Crystal record: Pt3SSe2Te3 (P3m1)

The starting structure is that of PtSe2 (P-3m1), with 1/2 of the Se replaced by Te and 1/6 of the Se replaced by S in one ordered arrangement.

How was it computed?
The geometry is from PBE+D3(BJ) (VASP, 450 eV cutoff) under symmetry constraints.

Computing times, on virtual CPUs of a shared server
Method | k-points | One run
PBE+D3(BJ) (VASP) | 9×9×2 | 1.9 min on 1 CPU
One run is the wall time to compute the 9-atom cell from scratch, at fixed geometry with those k-points, plus any analysis of its bands, orbitals and charges, which differs between methods.

The density of states is a broadened average over interpolated bands, and can be 20% or more from the value at the Fermi level itself. The formation energy's elemental references include the S8 molecule.

Where are the atoms?
data_Pt3SSe2Te3
_symmetry_space_group_name_H-M 'P3m1'
_symmetry_Int_Tables_number 156
_cell_length_a 3.897
_cell_length_b 3.897
_cell_length_c 14.67
_cell_angle_alpha 90
_cell_angle_beta 90
_cell_angle_gamma 120
loop_
_atom_site_label
_atom_site_fract_x
_atom_site_fract_y
_atom_site_fract_z
S1 0.3333 0.6667 0.089
Se1 0.6667 0.3333 0.2298
Se2 0.3333 0.6667 0.7638
Te1 0.6667 0.3333 0.5818
Te2 0.3333 0.6667 0.41
Te3 0.6667 0.3333 0.9196
Pt1 0 0 0.0127
Pt2 0 0 0.3163
Pt3 0 0 0.677

What does the calculation predict?
Formation energy (eV/atom): PBE+D3(BJ) gives −0.357
Volume per atom (Å³): PBE+D3(BJ) gives 21.44
Density of states at E_F (states/eV per atom): PBE+D3(BJ) gives 0.33

It has no band gap in PBE+D3(BJ).